GeHf2O6 (C222)

GeHf2O6 was built from GeSi2O6 (C222; itself made from SiO2 by substitution) by replacing Si by Hf.

We optimised the atoms and lattice with plane-wave PBE in Quantum ESPRESSO, keeping the symmetry. We then ran the hybrid HSEsol (VASP) and r2SCAN (VASP) on the result. For comparison we relaxed it with the machine-learned potential MACE-MPA-0+D3(BJ).

Computing times, on virtual CPUs of a shared server
Method | k-points | One run
PBE (Quantum ESPRESSO) | 5×5×4 | 5.1 min on 2 CPUs
r2SCAN (VASP) | 5×5×4 | not given
HSEsol (VASP) | 3×3×2 | not given
MACE-MPA-0+D3(BJ) | n/a | under 1 s on 1 CPU
One run is the wall time to compute the 9-atom cell from scratch, at fixed geometry with those k-points, plus any analysis of its bands, orbitals and charges, which differs between methods.

The crystal is orthorhombic (C222). Its primitive cell in extended XYZ format, in Å:
9
Lattice="3.0324 0 5.0773 3.0324 0 -5.0773 0 6.5509 0" pbc="T T T"
O 4.05 4.289 1.013
O 3.032 0 -2.979
O 4.05 2.262 -1.013
O 2.015 4.289 -1.013
O 3.032 0 2.979
O 2.015 2.262 1.013
Hf 1.516 5.402 -2.539
Hf 1.516 1.149 2.539
Ge 3.032 3.275 0

Hf has 4 O at 1.95 Å; Ge has 4 O at 1.76 Å.

At 0 K, MACE-MPA-0+D3(BJ) finds it unstable, with imaginary vibration at the zone centre (down to 78i cm⁻¹).

Property | Method and value
Band gap (eV) | PBE gives 4.32, HSEsol gives 5.91, r2SCAN gives 4.85
Formation energy (eV/atom) | PBE gives −2.725, MACE-MPA-0+D3(BJ) gives −2.851
Volume per atom (Å³) | PBE gives 22.41, MACE-MPA-0+D3(BJ) gives 21.93
Harmonic-mean electron mass (m_e) | PBE gives 0.634

In PBE the gap is indirect; the valence edge is mainly O p.